Trigonal Fe2PtNi2 from first principles

Fe2PtNi2 was modelled from Fe2CoNi2 (R-3m; itself made from Ni by substitution) by replacing Co by Pt.

PBEsol: plane-wave DFT, gave the structure
MACE-MPA-0: machine-learned potential, relaxed for itself

Computing times, on virtual CPUs of a shared Intel Xeon (Granite Rapids) server
Method | k-points | One run
PBEsol | 18×18×18 | 2.1 min on 8 CPUs
r2SCAN | 18×18×18 | 72 s on 12 CPUs
MACE-MPA-0 | n/a | under 1 s on 1 CPU
One run is the wall time to compute the 5-atom cell from scratch, at fixed geometry with those k-points, plus any analysis of its bands, orbitals and charges, which differs between methods.

The density of states is a broadened average over interpolated bands, and can be 20% or more from the value at the Fermi level itself. Bulk Fe2PtNi2 was computed with parallel spins. At its relaxed geometry under PBEsol, the lower of two antiparallel starts ends within 15 meV per magnetic atom, so the true order is left open.

The crystal is trigonal (R-3m). Its primitive cell in POSCAR format:
Fe2PtNi2
1.0
-2.5917 0 0
1.2959 -2.2445 0
1.2959 0.7482 10.3106
Fe Pt Ni
2 1 2
Direct
0.8101 0.405 0.2151
0.1899 0.595 0.7849
0 0 0
0.6024 0.8012 0.4035
0.3976 0.1988 0.5965

Property | PBEsol | MACE-MPA-0
Formation energy (eV/atom) | 0.018 | −0.008
Spin moment per atom (μB) | 1.39 | n/a
Volume per atom (Å³) | 12.00 | 12.72
Bulk modulus (GPa) | n/a | 183
Density of states at E_F (states/eV per atom) | 0.83 | n/a

It has no band gap in PBEsol, and the states at the Fermi level are mainly Ni d and Fe d.

At 0 K, MACE-MPA-0 finds no imaginary vibration in a supercell of 80 atoms.